Relaxed structures: HfZrTi2N4

Biaxial strain was applied to HfZrTi2N4 in the (010) plane. Positive strain is tensile. Indices refer to the conventional cell of the ordered crystal (Pmmm). On the tetragonal axes of the simpler crystal in which Zr and Hf aren't told apart, (010) is of the type {001}. The atoms and the rest of the lattice relaxed, so that the only stress is the imposed one.

HfZrTi2N4 (Pmmm), relaxed in PBEsol (our DFT code):
{"group": "Pmmm", "cell": {"a": 3.108, "b": 4.381, "c": 6.221}, "sites": [["Hf", "1a", 0, 0, 0], ["N", "1e", 0, 0.5, 0], ["N", "1g", 0, 0.5, 0.5], ["N", "2s", 0.5, 0, 0.2457], ["Ti", "2t", 0.5, 0.5, 0.2527], ["Zr", "1c", 0, 0, 0.5]]}

HfZrTi2N4 (Pmmm), relaxed in LDA (SIESTA):
{"group": "Pmmm", "cell": {"a": 3.09, "b": 4.358, "c": 6.183}, "sites": [["Hf", "1a", 0, 0, 0], ["N", "1e", 0, 0.5, 0], ["N", "1g", 0, 0.5, 0.5], ["N", "2s", 0.5, 0, 0.2449], ["Ti", "2t", 0.5, 0.5, 0.2519], ["Zr", "1c", 0, 0, 0.5]]}

HfZrTi2N4 (Pmmm), -0.8% biaxial strain in the (010) plane, relaxed in PBEsol (our DFT code):
{"group": "Pmmm", "cell": {"a": 3.084, "b": 4.396, "c": 6.171}, "sites": [["Hf", "1a", 0, 0, 0], ["N", "1e", 0, 0.5, 0], ["N", "1g", 0, 0.5, 0.5], ["N", "2s", 0.5, 0, 0.2458], ["Ti", "2t", 0.5, 0.5, 0.2526], ["Zr", "1c", 0, 0, 0.5]]}

HfZrTi2N4 (Pmmm), -0.8% biaxial strain in the (010) plane, relaxed in r2SCAN (our DFT code):
{"group": "Pmmm", "cell": {"a": 3.103, "b": 4.428, "c": 6.211}, "sites": [["Hf", "1a", 0, 0, 0], ["N", "1e", 0, 0.5, 0], ["N", "1g", 0, 0.5, 0.5], ["N", "2s", 0.5, 0, 0.2449], ["Ti", "2t", 0.5, 0.5, 0.2538], ["Zr", "1c", 0, 0, 0.5]]}

HfZrTi2N4 (Pmmm), +0.8% biaxial strain in the (010) plane, relaxed in PBEsol (our DFT code):
{"group": "Pmmm", "cell": {"a": 3.133, "b": 4.365, "c": 6.27}, "sites": [["Hf", "1a", 0, 0, 0], ["N", "1e", 0, 0.5, 0], ["N", "1g", 0, 0.5, 0.5], ["N", "2s", 0.5, 0, 0.2456], ["Ti", "2t", 0.5, 0.5, 0.2525], ["Zr", "1c", 0, 0, 0.5]]}

HfZrTi2N4 (Pmmm), +0.8% biaxial strain in the (010) plane, relaxed in PBE (VASP):
{"group": "Pmmm", "cell": {"a": 3.163, "b": 4.406, "c": 6.331}, "sites": [["Hf", "1a", 0, 0, 0], ["N", "1e", 0, 0.5, 0], ["N", "1g", 0, 0.5, 0.5], ["N", "2s", 0.5, 0, 0.2443], ["Ti", "2t", 0.5, 0.5, 0.2536], ["Zr", "1c", 0, 0, 0.5]]}

HfZrTi2N4 (Pmmm), +0.8% biaxial strain in the (010) plane, relaxed in r2SCAN (our DFT code):
{"group": "Pmmm", "cell": {"a": 3.154, "b": 4.394, "c": 6.311}, "sites": [["Hf", "1a", 0, 0, 0], ["N", "1e", 0, 0.5, 0], ["N", "1g", 0, 0.5, 0.5], ["N", "2s", 0.5, 0, 0.2445], ["Ti", "2t", 0.5, 0.5, 0.2538], ["Zr", "1c", 0, 0, 0.5]]}

HfZrTi2N4 (Pmmm), +1.6% biaxial strain in the (010) plane, relaxed in PBEsol (our DFT code):
{"group": "Pmmm", "cell": {"a": 3.158, "b": 4.35, "c": 6.32}, "sites": [["Hf", "1a", 0, 0, 0], ["N", "1e", 0, 0.5, 0], ["N", "1g", 0, 0.5, 0.5], ["N", "2s", 0.5, 0, 0.2455], ["Ti", "2t", 0.5, 0.5, 0.2524], ["Zr", "1c", 0, 0, 0.5]]}

HfZrTi2N4 (Pmmm), +1.6% biaxial strain in the (010) plane, relaxed in PBE (VASP):
{"group": "Pmmm", "cell": {"a": 3.188, "b": 4.39, "c": 6.381}, "sites": [["Hf", "1a", 0, 0, 0], ["N", "1e", 0, 0.5, 0], ["N", "1g", 0, 0.5, 0.5], ["N", "2s", 0.5, 0, 0.2441], ["Ti", "2t", 0.5, 0.5, 0.2537], ["Zr", "1c", 0, 0, 0.5]]}

HfZrTi2N4 (Pmmm), +1.6% biaxial strain in the (010) plane, relaxed in r2SCAN (our DFT code):
{"group": "Pmmm", "cell": {"a": 3.179, "b": 4.377, "c": 6.361}, "sites": [["Hf", "1a", 0, 0, 0], ["N", "1e", 0, 0.5, 0], ["N", "1g", 0, 0.5, 0.5], ["N", "2s", 0.5, 0, 0.2444], ["Ti", "2t", 0.5, 0.5, 0.2538], ["Zr", "1c", 0, 0, 0.5]]}

HfZrTi2N4 (Pmmm), +1.6% biaxial strain in the (010) plane, relaxed in LDA (SIESTA):
{"group": "Pmmm", "cell": {"a": 3.139, "b": 4.329, "c": 6.282}, "sites": [["Hf", "1a", 0, 0, 0], ["N", "1e", 0, 0.5, 0], ["N", "1g", 0, 0.5, 0.5], ["N", "2s", 0.5, 0, 0.2446], ["Ti", "2t", 0.5, 0.5, 0.2518], ["Zr", "1c", 0, 0, 0.5]]}

HfZrTi2N4 (Pmmm), +1.6% biaxial strain in the (010) plane, other dimensions held, relaxed in PBEsol (our DFT code):
{"group": "Pmmm", "cell": {"a": 3.158, "b": 4.381, "c": 6.32}, "sites": [["Hf", "1a", 0, 0, 0], ["N", "1e", 0, 0.5, 0], ["N", "1g", 0, 0.5, 0.5], ["N", "2s", 0.5, 0, 0.2454], ["Ti", "2t", 0.5, 0.5, 0.253], ["Zr", "1c", 0, 0, 0.5]]}

HfZrTi2N4 (Pmmm), +1.6% biaxial strain in the (010) plane, other dimensions held, relaxed in PBE (VASP):
{"group": "Pmmm", "cell": {"a": 3.188, "b": 4.423, "c": 6.381}, "sites": [["Hf", "1a", 0, 0, 0], ["N", "1e", 0, 0.5, 0], ["N", "1g", 0, 0.5, 0.5], ["N", "2s", 0.5, 0, 0.2441], ["Ti", "2t", 0.5, 0.5, 0.2541], ["Zr", "1c", 0, 0, 0.5]]}

HfZrTi2N4 (Pmmm), +1.6% biaxial strain in the (010) plane, other dimensions held, relaxed in r2SCAN (our DFT code):
{"group": "Pmmm", "cell": {"a": 3.179, "b": 4.411, "c": 6.361}, "sites": [["Hf", "1a", 0, 0, 0], ["N", "1e", 0, 0.5, 0], ["N", "1g", 0, 0.5, 0.5], ["N", "2s", 0.5, 0, 0.2443], ["Ti", "2t", 0.5, 0.5, 0.2544], ["Zr", "1c", 0, 0, 0.5]]}
